Tetragonal Sn3Si2Ge from first principles

Sn3Si2Ge was built from SnGe (I-4m2; itself made from Sn by substitution) by replacing 66.7% of the Ge by Si in an ordered pattern.

PBEsol: plane-wave DFT (GPAW), gave the structure
PET-OMAD-S: machine-learned potential, relaxed for itself

Computing times, on virtual CPUs of a shared server
Method | k-points | One run
PBEsol (GPAW) | 8×8×8 | 3.5 min on 6 CPUs
PET-OMAD-S | n/a | under 1 s on 1 CPU
One run is the wall time to compute the 6-atom cell from scratch, at fixed geometry with those k-points, plus any analysis of its bands, orbitals and charges, which differs between methods.

The density of states is a broadened average over interpolated bands, and can be 20% or more from the value at the Fermi level itself.

Method | Formation energy (eV/atom) | Volume per atom (Å³) | Bulk modulus (GPa) | Density of states within 0.4 eV of E_F (states/eV per atom)
PBEsol | 0.130 | 27.32 | n/a | 0.12
PET-OMAD-S | 0.116 | 27.22 | 56 | n/a

It has no band gap in PBEsol.

At 0 K, PET-OMAD-S finds no imaginary vibration in a supercell of 24 atoms. In PBEsol it is unstable against its elements.

The crystal is tetragonal, I-4m2 (No. 119), with a = 4.246 Å, c = 18.180 Å. Its sites are Si 4e (0, 0, 0.3215); Ge 2c (0, 1/2, 1/4); Sn 4f (1/2, 0, 0.0968), 2a (0, 0, 0).